Relaxed structures: Ni2GeO4

In Ni2GeO4, one Ni atom in 8 was replaced by Be, Hf or Ta. All runs used one cell of 28 atoms, in which the atoms and the lattice relaxed.

Be substituting for Ni in Ni2GeO4 (Fd-3m), 1 in 8, spin-polarized, relaxed in r2SCAN:
28
Lattice="4.0951 0.0353 4.0993 4.1066 0.0034 -4.1108 0.0388 8.0998 0.0321" pbc="T T T"
Ge 4.153 8.032 -4.065
O 3.11 0.985 -3.073
Ni 3.111 3.068 -3.052
Ge 6.139 2.108 -2.069
Ge 2.092 6.063 -2.034
O 5.124 1.048 -1.058
O 1.028 0.976 -1.003
Ni 3.077 1.018 -1.025
O 3.073 3.048 -1.017
O 7.188 3.067 -1.007
O 5.136 5.076 -0.993
Ni 7.152 5.084 -0.98
O 3.105 7.088 -0.991
Ni 5.138 7.068 -1.025
O 7.189 7.104 -1.014
O 1.067 5.081 -0.906
Ge 4.107 4.074 0.003
Be 1.333 5.11 0.731
Ni 5.129 1.038 1.019
O 3.054 1.055 1.024
O 1.053 3.22 1.03
O 2.976 5.062 1.019
O 7.19 5.1 1.039
O 1.057 6.898 1.024
O 5.124 3.068 1.061
Ni 3.094 7.113 1.065
O 5.129 7.108 1.053
Ni 5.115 3.059 3.1

Hf substituting for Ni in Ni2GeO4 (Fd-3m), 1 in 8, spin-polarized, relaxed in r2SCAN:
{"group": "P2/m", "cell": {"a": 5.885, "b": 5.917, "c": 8.336, "beta": 90.09}, "sites": [["Ge", "2m", 0.2595, 0, 0.1205], ["Ge", "2n", 0.2461, 0.5, 0.3629], ["Hf", "1c", 0, 0, 0.5], ["Ni", "1b", 0, 0.5, 0], ["Ni", "1e", 0.5, 0.5, 0], ["Ni", "1g", 0.5, 0, 0.5], ["Ni", "4o", 0.2553, 0.2507, 0.7537], ["O", "2m", 0.0083, 0, 0.2489], ["O", "2m", 0.4974, 0, 0.7484], ["O", "2n", 0.0084, 0.5, 0.7545], ["O", "2n", 0.4997, 0.5, 0.248], ["O", "4o", 0.2451, 0.2572, 0.4946], ["O", "4o", 0.2515, 0.2496, 0.0009]]}

Hf substituting for Ni in Ni2GeO4 (Fd-3m), 1 in 8, spin-polarized, relaxed in PBEsol:
{"group": "P2/m", "cell": {"a": 5.855, "b": 5.894, "c": 8.301, "beta": 90.62}, "sites": [["Ge", "2m", 0.2626, 0, 0.1186], ["Ge", "2n", 0.2512, 0.5, 0.3613], ["Hf", "1c", 0, 0, 0.5], ["Ni", "1b", 0, 0.5, 0], ["Ni", "1e", 0.5, 0.5, 0], ["Ni", "1g", 0.5, 0, 0.5], ["Ni", "4o", 0.2503, 0.2488, 0.7516], ["O", "2m", 0.0106, 0, 0.2476], ["O", "2m", 0.4917, 0, 0.7463], ["O", "2n", 0.0086, 0.5, 0.7551], ["O", "2n", 0.4929, 0.5, 0.7537], ["O", "4o", 0.2486, 0.2563, 0.495], ["O", "4o", 0.2516, 0.2532, 0.9984]]}

Ta substituting for Ni in Ni2GeO4 (Fd-3m), 1 in 8, spin-polarized, relaxed in r2SCAN:
{"group": "P2/m", "cell": {"a": 5.869, "b": 5.92, "c": 8.333, "beta": 90.33}, "sites": [["Ge", "2m", 0.2627, 0, 0.1216], ["Ge", "2n", 0.2414, 0.5, 0.36], ["Ni", "1b", 0, 0.5, 0], ["Ni", "1e", 0.5, 0.5, 0], ["Ni", "1g", 0.5, 0, 0.5], ["Ni", "4o", 0.2548, 0.2494, 0.7526], ["O", "2m", 0.0138, 0, 0.2529], ["O", "2m", 0.4935, 0, 0.7472], ["O", "2n", 0.0137, 0.5, 0.7574], ["O", "2n", 0.4986, 0.5, 0.249], ["O", "4o", 0.2382, 0.2561, 0.4915], ["O", "4o", 0.2519, 0.2485, 0.001], ["Ta", "1c", 0, 0, 0.5]]}

Ta substituting for Ni in Ni2GeO4 (Fd-3m), 1 in 8, spin-polarized, relaxed in PBEsol:
{"group": "P2/m", "cell": {"a": 5.87, "b": 5.888, "c": 8.281, "beta": 90.78}, "sites": [["Ge", "2m", 0.2684, 0, 0.1202], ["Ge", "2n", 0.2456, 0.5, 0.357], ["Ni", "1b", 0, 0.5, 0], ["Ni", "1e", 0.5, 0.5, 0], ["Ni", "1g", 0.5, 0, 0.5], ["Ni", "4o", 0.2486, 0.2467, 0.7494], ["O", "2m", 0.018, 0, 0.2544], ["O", "2m", 0.4868, 0, 0.7434], ["O", "2n", 0.0151, 0.5, 0.7579], ["O", "2n", 0.4936, 0.5, 0.7513], ["O", "4o", 0.2383, 0.2527, 0.4925], ["O", "4o", 0.2523, 0.2521, 0.9986], ["Ta", "1c", 0, 0, 0.5]]}
